Relaxed structures: MgCd3Te4

In MgCd3Te4, one Cd atom in 12 (site 1 of 2) was replaced by Mn, Ga or Hg. All runs used one cell of 32 atoms, in which the atoms and the lattice relaxed.

Mn substituting for Cd (site 1 of 2) in MgCd3Te4 (Pmm2), 1 in 12, spin-polarized, relaxed in r2SCAN:
{"group": "Fmm2", "cell": {"a": 18.445, "b": 18.455, "c": 13.027}, "sites": [["Cd", "4a", 0, 0, 0.7494], ["Cd", "8c", 0, 0.2489, 0.2497], ["Cd", "16e", 0.125, 0.1246, 0.4989], ["Cd", "16e", 0.1255, 0.1243, 0.0011], ["Mg", "8b", 0.25, 0.25, 0.2509], ["Mg", "8d", 0.249, 0, 0.2505], ["Mn", "4a", 0, 0, 0.2492], ["Te", "8c", 0, 0.1211, 0.3717], ["Te", "8c", 0, 0.1255, 0.8755], ["Te", "8d", 0.1229, 0, 0.1301], ["Te", "8d", 0.127, 0, 0.6265], ["Te", "16e", 0.1265, 0.2497, 0.6259], ["Te", "16e", 0.2497, 0.1248, 0.872]]}

Ga substituting for Cd (site 1 of 2) in MgCd3Te4 (Pmm2), 1 in 12, spin-polarized, relaxed in r2SCAN:
{"group": "Fmm2", "cell": {"a": 18.476, "b": 18.508, "c": 13.066}, "sites": [["Cd", "4a", 0, 0, 0.2494], ["Cd", "8c", 0, 0.2498, 0.7493], ["Cd", "16e", 0.1258, 0.125, 0.5], ["Cd", "16e", 0.1258, 0.125, 0.0002], ["Ga", "4a", 0, 0, 0.7502], ["Mg", "8b", 0.25, 0.25, 0.2509], ["Mg", "8d", 0.2496, 0, 0.7507], ["Te", "8c", 0, 0.1233, 0.8741], ["Te", "8c", 0, 0.1252, 0.3755], ["Te", "8d", 0.1247, 0, 0.6277], ["Te", "8d", 0.1269, 0, 0.1263], ["Te", "16e", 0.1266, 0.2499, 0.6263], ["Te", "16e", 0.2499, 0.1249, 0.8714]]}

Hg substituting for Cd (site 1 of 2) in MgCd3Te4 (Pmm2), 1 in 12, relaxed in r2SCAN:
{"group": "Fmm2", "cell": {"a": 18.476, "b": 18.501, "c": 13.063}, "sites": [["Cd", "4a", 0, 0, 0.7492], ["Cd", "8c", 0, 0.25, 0.7491], ["Cd", "16e", 0.1257, 0.125, 0], ["Cd", "16e", 0.1259, 0.1249, 0.5002], ["Hg", "4a", 0, 0, 0.2497], ["Mg", "8b", 0.25, 0.25, 0.2509], ["Mg", "8d", 0.2499, 0, 0.2512], ["Te", "8c", 0, 0.125, 0.8753], ["Te", "8c", 0, 0.1255, 0.376], ["Te", "8d", 0.1268, 0, 0.6263], ["Te", "8d", 0.1269, 0, 0.1258], ["Te", "16e", 0.1267, 0.25, 0.1262], ["Te", "16e", 0.25, 0.125, 0.8716]]}
